CdTiN2 (Pna21)

This crystal was built from ZnTiN2 (Pna21) by replacing Zn by Cd.

How was it computed?
VASP relaxed the cell in r2SCAN, with PBE PAW potentials (N, Ti_sv, Cd), a 520 eV cutoff, Gaussian smearing of 0.1 eV. That geometry also served for the hybrid HSE06 (VASP). A copy was also relaxed with PBEsol (VASP).

Computing times, on virtual CPUs of a shared Intel Xeon server
Method | k-points | One run
r2SCAN (VASP) | 5×5×6 | not given
r2SCAN (GPAW) | 5×5×6 | 52 min on 8 CPUs
PBEsol (VASP) | 5×5×6 | not given
rSCAN (VASP) | 5×5×6 | not given
B3PW91 (VASP) | 3×3×3 | not given
HSE06 (VASP) | 3×3×3 | not given
One run is the wall time to compute the 16-atom cell from scratch, at fixed geometry with those k-points, plus any analysis of its bands, orbitals and charges, which differs between methods.

Where are the atoms?
data_CdTiN2
_symmetry_space_group_name_H-M 'Pna21'
_symmetry_Int_Tables_number 33
_cell_length_a 5.864
_cell_length_b 6.93
_cell_length_c 5.519
_cell_angle_alpha 90
_cell_angle_beta 90
_cell_angle_gamma 90
loop_
_atom_site_label
_atom_site_fract_x
_atom_site_fract_y
_atom_site_fract_z
N1 0.4481 0.0971 0.1527
N2 0.1065 0.1532 0.5876
Ti1 0.4247 0.1257 0.4988
Cd1 0.0875 0.1225 0.0007

Ti has 4 N at 1.91 to 1.94 Å; Cd has 4 N at 2.27 to 2.29 Å.

What does the calculation predict?
Property | r2SCAN | HSE06 | PBEsol
Band gap (eV) | 2.37 | 3.07 | 2.06
Formation energy (eV/atom) | −0.898 | n/a | −0.767
Volume per atom (Å³) | 14.02 | n/a | 13.75
Harmonic-mean electron mass (m_e) | 1.713 | n/a | 1.650
Harmonic-mean hole mass (m_e) | 1.18 | n/a | 1.20

In r2SCAN the gap is indirect; the valence edge is mainly N p; the conduction edge is mainly N s, N p and Cd s. In GPAW, r2SCAN gives a harmonic-mean electron mass of 1.529 m_e. In Quantum ESPRESSO, PBEsol gives a harmonic-mean electron mass of 1.480 m_e (while in VASP it gives 1.650 m_e).

What is known of its stability?
At 0 K, the machine-learned potential PET-OMat-S finds no imaginary vibration at the zone centre.